Relaxed structures: Mg4Pt2GaGe

In Mg4Pt2GaGe, every Ge atom was replaced by Sn or Pb. Each began in the structure of Mg4Pt2GaGe, and the atoms and the lattice relaxed within its symmetry.

Mg4Pt2GaGe (P-6m2), relaxed in PBEsol (GPAW):
{"group": "P-6m2", "cell": {"a": 4.37, "c": 8.498}, "sites": [["Ga", "1e", "2/3", "1/3", 0], ["Ge", "1f", "2/3", "1/3", 0.5], ["Mg", "2g", 0, 0, 0.3292], ["Mg", "2h", "1/3", "2/3", 0.1652], ["Pt", "1a", 0, 0, 0], ["Pt", "1d", "1/3", "2/3", 0.5]]}

Mg4Pt2GaGe (P-6m2), relaxed in LDA (VASP):
{"group": "P-6m2", "cell": {"a": 4.33, "c": 8.413}, "sites": [["Ga", "1e", "2/3", "1/3", 0], ["Ge", "1f", "2/3", "1/3", 0.5], ["Mg", "2g", 0, 0, 0.3292], ["Mg", "2h", "1/3", "2/3", 0.1649], ["Pt", "1a", 0, 0, 0], ["Pt", "1d", "1/3", "2/3", 0.5]]}

Mg4Pt2GaGe (P-6m2), relaxed in mBEEF (VASP):
{"group": "P-6m2", "cell": {"a": 4.343, "c": 8.506}, "sites": [["Ga", "1e", "2/3", "1/3", 0], ["Ge", "1f", "2/3", "1/3", 0.5], ["Mg", "2g", 0, 0, 0.3299], ["Mg", "2h", "1/3", "2/3", 0.1644], ["Pt", "1a", 0, 0, 0], ["Pt", "1d", "1/3", "2/3", 0.5]]}

Mg4Pt2GaSn (P-6m2), relaxed in PBEsol (GPAW):
{"group": "P-6m2", "cell": {"a": 4.487, "c": 8.502}, "sites": [["Ga", "1e", "2/3", "1/3", 0], ["Mg", "2g", 0, 0, 0.3215], ["Mg", "2h", "1/3", "2/3", 0.1641], ["Pt", "1a", 0, 0, 0], ["Pt", "1d", "1/3", "2/3", 0.5], ["Sn", "1f", "2/3", "1/3", 0.5]]}

Mg4Pt2GaSn (P-6m2), relaxed in mBEEF (VASP):
{"group": "P-6m2", "cell": {"a": 4.472, "c": 8.513}, "sites": [["Ga", "1e", "2/3", "1/3", 0], ["Mg", "2g", 0, 0, 0.3219], ["Mg", "2h", "1/3", "2/3", 0.1633], ["Pt", "1a", 0, 0, 0], ["Pt", "1d", "1/3", "2/3", 0.5], ["Sn", "1f", "2/3", "1/3", 0.5]]}

Mg4Pt2GaPb (P-6m2), unstable to distortion according to a learned potential, relaxed in PBEsol (GPAW):
{"group": "P-6m2", "cell": {"a": 4.558, "c": 8.472}, "sites": [["Ga", "1e", "2/3", "1/3", 0], ["Mg", "2g", 0, 0, 0.3197], ["Mg", "2h", "1/3", "2/3", 0.1646], ["Pb", "1f", "2/3", "1/3", 0.5], ["Pt", "1a", 0, 0, 0], ["Pt", "1d", "1/3", "2/3", 0.5]]}

Mg4Pt2GaPb (P-6m2), unstable to distortion according to a learned potential, relaxed in LDA (VASP):
{"group": "P-6m2", "cell": {"a": 4.522, "c": 8.387}, "sites": [["Ga", "1e", "2/3", "1/3", 0], ["Mg", "2g", 0, 0, 0.3196], ["Mg", "2h", "1/3", "2/3", 0.1644], ["Pb", "1f", "2/3", "1/3", 0.5], ["Pt", "1a", 0, 0, 0], ["Pt", "1d", "1/3", "2/3", 0.5]]}

Mg4Pt2GaPb (P-6m2), unstable to distortion according to a learned potential, relaxed in mBEEF (VASP):
{"group": "P-6m2", "cell": {"a": 4.538, "c": 8.488}, "sites": [["Ga", "1e", "2/3", "1/3", 0], ["Mg", "2g", 0, 0, 0.3204], ["Mg", "2h", "1/3", "2/3", 0.1638], ["Pb", "1f", "2/3", "1/3", 0.5], ["Pt", "1a", 0, 0, 0], ["Pt", "1d", "1/3", "2/3", 0.5]]}

Mg4Pt2GaPb (P-6m2), held on the lattice of Mg4Pt2GaGe, relaxed in r2SCAN (VASP):
{"group": "P-6m2", "cell": {"a": 4.366, "c": 8.524}, "sites": [["Ga", "1e", "2/3", "1/3", 0], ["Mg", "2g", 0, 0, 0.3186], ["Mg", "2h", "1/3", "2/3", 0.1603], ["Pb", "1f", "2/3", "1/3", 0.5], ["Pt", "1a", 0, 0, 0], ["Pt", "1d", "1/3", "2/3", 0.5]]}

Mg4Pt2GaPb (P-6m2), held on the lattice of Mg4Pt2GaGe, relaxed in PBEsol (GPAW):
{"group": "P-6m2", "cell": {"a": 4.37, "c": 8.499}, "sites": [["Ga", "1e", "2/3", "1/3", 0], ["Mg", "2g", 0, 0, 0.3187], ["Mg", "2h", "1/3", "2/3", 0.162], ["Pb", "1f", "2/3", "1/3", 0.5], ["Pt", "1a", 0, 0, 0], ["Pt", "1d", "1/3", "2/3", 0.5]]}

Mg4Pt2GaPb (P-6m2), held on the lattice of Mg4Pt2GaGe, relaxed in mBEEF (VASP):
{"group": "P-6m2", "cell": {"a": 4.343, "c": 8.506}, "sites": [["Ga", "1e", "2/3", "1/3", 0], ["Mg", "2g", 0, 0, 0.3196], ["Mg", "2h", "1/3", "2/3", 0.161], ["Pb", "1f", "2/3", "1/3", 0.5], ["Pt", "1a", 0, 0, 0], ["Pt", "1d", "1/3", "2/3", 0.5]]}
